Relaxed structures: Ti2NbB4

In Ti2NbB4, one Nb atom in 5 was replaced by Zr, Sn or Ta. All runs used one cell of 35 atoms, in which the atoms and the lattice relaxed.

Ti2NbB4 (started in Immm), relaxed in HSE06:
{"group": "C2/m", "cell": {"a": 4.469, "b": 13.761, "c": 3.05, "beta": 133.02}, "sites": [["B", "4g", 0, 0.3655, 0], ["B", "4h", 0, 0.4335, 0.5], ["Nb", "2c", 0, 0, 0.5], ["Ti", "4g", 0, 0.1866, 0]]}

Zr substituting for Nb in Ti2NbB4 (Immm), 1 in 5, relaxed in r2SCAN:
{"group": "C2/m", "cell": {"a": 9.782, "b": 13.843, "c": 6.973, "beta": 131.92}, "sites": [["B", "4g", 0, 0.0666, 0], ["B", "4h", 0, 0.3657, 0.5], ["B", "8j", 0.0993, 0.1342, 0.8993], ["B", "8j", 0.1006, 0.4331, 0.4029], ["B", "8j", 0.1974, 0.0669, 0.7975], ["B", "8j", 0.202, 0.3651, 0.3032], ["Nb", "4i", 0.0998, 0, 0.3986], ["Nb", "4i", 0.2007, 0.5, 0.8017], ["Ti", "4h", 0, 0.1868, 0.5], ["Ti", "8j", 0.1003, 0.3134, 0.9], ["Ti", "8j", 0.1997, 0.1863, 0.299], ["Zr", "2b", 0, 0.5, 0]]}

Zr substituting for Nb in Ti2NbB4 (Immm), 1 in 5, relaxed in PBEsol:
{"group": "C2/m", "cell": {"a": 9.742, "b": 13.764, "c": 6.94, "beta": 132.11}, "sites": [["B", "4g", 0, 0.0666, 0], ["B", "4h", 0, 0.3653, 0.5], ["B", "8j", 0.0993, 0.1346, 0.8993], ["B", "8j", 0.1007, 0.4331, 0.4029], ["B", "8j", 0.1974, 0.0669, 0.7975], ["B", "8j", 0.202, 0.3647, 0.3032], ["Nb", "4i", 0.0999, 0, 0.3989], ["Nb", "4i", 0.2006, 0.5, 0.8015], ["Ti", "4h", 0, 0.1869, 0.5], ["Ti", "8j", 0.1003, 0.3134, 0.9001], ["Ti", "8j", 0.1997, 0.1864, 0.299], ["Zr", "2b", 0, 0.5, 0]]}

Zr substituting for Nb in Ti2NbB4 (Immm), 1 in 5, relaxed in HSE06:
{"group": "C2/m", "cell": {"a": 9.744, "b": 13.789, "c": 6.944, "beta": 132.02}, "sites": [["B", "4g", 0, 0.0666, 0], ["B", "4h", 0, 0.3654, 0.5], ["B", "8j", 0.0993, 0.1345, 0.8994], ["B", "8j", 0.1005, 0.4331, 0.4027], ["B", "8j", 0.1975, 0.0669, 0.7977], ["B", "8j", 0.2019, 0.3648, 0.3031], ["Nb", "4i", 0.0998, 0, 0.3986], ["Nb", "4i", 0.2007, 0.5, 0.8019], ["Ti", "4h", 0, 0.187, 0.5], ["Ti", "8j", 0.1003, 0.3132, 0.9], ["Ti", "8j", 0.1997, 0.1865, 0.2991], ["Zr", "2b", 0, 0.5, 0]]}

Sn substituting for Nb in Ti2NbB4 (Immm), 1 in 5, relaxed in r2SCAN:
{"group": "C2/m", "cell": {"a": 9.791, "b": 13.726, "c": 6.986, "beta": 131.42}, "sites": [["B", "4g", 0, 0.0672, 0], ["B", "4h", 0, 0.3651, 0.5], ["B", "8j", 0.0992, 0.1355, 0.8993], ["B", "8j", 0.1046, 0.4333, 0.412], ["B", "8j", 0.1918, 0.0672, 0.7903], ["B", "8j", 0.2074, 0.364, 0.3118], ["Nb", "4i", 0.0951, 0, 0.3904], ["Nb", "4i", 0.2017, 0.5, 0.8068], ["Sn", "2b", 0, 0.5, 0], ["Ti", "4h", 0, 0.187, 0.5], ["Ti", "8j", 0.0985, 0.3163, 0.9016], ["Ti", "8j", 0.2, 0.186, 0.2981]]}

Sn substituting for Nb in Ti2NbB4 (Immm), 1 in 5, relaxed in PBEsol:
{"group": "C2/m", "cell": {"a": 9.753, "b": 13.652, "c": 6.955, "beta": 131.6}, "sites": [["B", "4g", 0, 0.0672, 0], ["B", "4h", 0, 0.3647, 0.5], ["B", "8j", 0.0991, 0.1358, 0.8992], ["B", "8j", 0.105, 0.4332, 0.4127], ["B", "8j", 0.1912, 0.0673, 0.7896], ["B", "8j", 0.208, 0.3635, 0.3127], ["Nb", "4i", 0.0956, 0, 0.3908], ["Nb", "4i", 0.2014, 0.5, 0.8064], ["Sn", "2b", 0, 0.5, 0], ["Ti", "4h", 0, 0.1872, 0.5], ["Ti", "8j", 0.0985, 0.3163, 0.9018], ["Ti", "8j", 0.2, 0.1862, 0.2979]]}

Sn substituting for Nb in Ti2NbB4 (Immm), 1 in 5, relaxed in HSE06:
{"group": "C2/m", "cell": {"a": 9.754, "b": 13.672, "c": 6.958, "beta": 131.52}, "sites": [["B", "4g", 0, 0.0672, 0], ["B", "4h", 0, 0.3647, 0.5], ["B", "8j", 0.0991, 0.1357, 0.8994], ["B", "8j", 0.1044, 0.4333, 0.412], ["B", "8j", 0.1918, 0.0672, 0.7905], ["B", "8j", 0.2074, 0.3637, 0.3118], ["Nb", "4i", 0.095, 0, 0.3903], ["Nb", "4i", 0.2018, 0.5, 0.8069], ["Sn", "2b", 0, 0.5, 0], ["Ti", "4h", 0, 0.1872, 0.5], ["Ti", "8j", 0.0983, 0.3161, 0.9015], ["Ti", "8j", 0.1999, 0.1861, 0.2983]]}

Ta substituting for Nb in Ti2NbB4 (Immm), 1 in 5, relaxed in r2SCAN:
{"group": "C2/m", "cell": {"a": 9.751, "b": 13.812, "c": 6.947, "beta": 132.11}, "sites": [["B", "4g", 0, 0.0666, 0], ["B", "4h", 0, 0.3657, 0.5], ["B", "8j", 0.0997, 0.4335, 0.3993], ["B", "8j", 0.1001, 0.1343, 0.9001], ["B", "8j", 0.1995, 0.366, 0.2991], ["B", "8j", 0.2005, 0.0665, 0.8006], ["Nb", "4i", 0.0998, 0, 0.3997], ["Nb", "4i", 0.1999, 0.5, 0.8], ["Ta", "2b", 0, 0.5, 0], ["Ti", "4h", 0, 0.1863, 0.5], ["Ti", "8j", 0.1, 0.3136, 0.8999], ["Ti", "8j", 0.2, 0.1863, 0.3002]]}

Ta substituting for Nb in Ti2NbB4 (Immm), 1 in 5, relaxed in PBEsol:
{"group": "C2/m", "cell": {"a": 9.714, "b": 13.736, "c": 6.917, "beta": 132.31}, "sites": [["B", "4g", 0, 0.0667, 0], ["B", "4h", 0, 0.3653, 0.5], ["B", "8j", 0.0998, 0.4334, 0.3995], ["B", "8j", 0.1001, 0.1347, 0.9001], ["B", "8j", 0.1996, 0.3655, 0.2994], ["B", "8j", 0.2004, 0.0666, 0.8004], ["Nb", "4i", 0.0998, 0, 0.3996], ["Nb", "4i", 0.2, 0.5, 0.8], ["Ta", "2b", 0, 0.5, 0], ["Ti", "4h", 0, 0.1864, 0.5], ["Ti", "8j", 0.1, 0.3135, 0.8999], ["Ti", "8j", 0.2, 0.1865, 0.3002]]}

Ta substituting for Nb in Ti2NbB4 (Immm), 1 in 5, relaxed in HSE06:
{"group": "C2/m", "cell": {"a": 9.713, "b": 13.759, "c": 6.919, "beta": 132.17}, "sites": [["B", "4g", 0, 0.1345, 0], ["B", "4h", 0, 0.4334, 0.5], ["B", "8j", 0.0998, 0.0665, 0.8996], ["B", "8j", 0.1001, 0.3655, 0.4001], ["B", "8j", 0.1997, 0.1344, 0.7994], ["B", "8j", 0.2003, 0.4335, 0.3003], ["Nb", "4i", 0.0998, 0.5, 0.8996], ["Nb", "4i", 0.2, 0, 0.3001], ["Ta", "2c", 0, 0, 0.5], ["Ti", "4g", 0, 0.3135, 0], ["Ti", "8j", 0.1, 0.1866, 0.3999], ["Ti", "8j", 0.2, 0.3135, 0.8001]]}
